Crystal record: Ta4Nb4C5P3 (Cm)

This crystal was derived from TaNbN2 (Pmm2; itself made from NbN by substitution) by replacing N by P, then replacing 62.5% of the P by C in an ordered pattern.

GPAW relaxed the cell in PBE, with GPAW's PBE PAW data sets, plane waves to 500 eV, Gaussian smearing of 0.1 eV. A copy was also relaxed with the machine-learned potential PET-OMat-S.

Computing times, on virtual CPUs of a shared server
Method | k-points | One run
PBE (GPAW) | 5×5×5 | 2.8 min on 8 CPUs
LAK (VASP) | 5×5×5 | not given
PET-OMat-S | n/a | under 1 s on 1 CPU
One run is the wall time to compute the 16-atom cell from scratch, at fixed geometry with those k-points, plus any analysis of its bands, orbitals and charges, which differs between methods.

The density of states is a broadened average over interpolated bands, and can be 20% or more from the value at the Fermi level itself. The formation energy's elemental references include diamond-cubic C and orthorhombic P.

Formation energy (eV/atom): PBE gives −0.319, PET-OMat-S gives −0.297
Volume per atom (Å³): PBE gives 13.40, PET-OMat-S gives 13.51
Bulk modulus (GPa): PET-OMat-S gives 208
Density of states within 0.4 eV of E_F (states/eV per atom): PBE gives 0.66

It has no band gap in PBE, and the states at the Fermi level are mainly Nb d and Ta d.

At 0 K, PET-OMat-S finds no imaginary vibration in a supercell of 64 atoms. Its PBE energy of mixing from TaNbP2 and TaNbC2 in the Pmm2 structure is +197 meV/atom.

The crystal is monoclinic (Cm). Its primitive cell in POSCAR format:
Ta4Nb4C5P3
1.0
0 6.3076 -0.0072
-6.1829 0 0
3.0915 -3.16 5.5027
C P Nb Ta
5 3 4 4
Direct
0.3294 0.0808 0.1617
0.3132 0.5786 0.1571
0.8297 0.0807 0.1614
0.34 0.8344 0.6688
0.8366 0.3324 0.6648
0.826 0.5867 0.1733
0.3343 0.3326 0.6652
0.8345 0.8245 0.649
0.1769 0.9077 0.3249
0.1769 0.4172 0.3249
0.6608 0.9464 0.3326
0.6608 0.3862 0.3326
0.6636 0.1513 0.8371
0.6636 0.6858 0.8371
0.1769 0.1794 0.8548
0.1769 0.6754 0.8548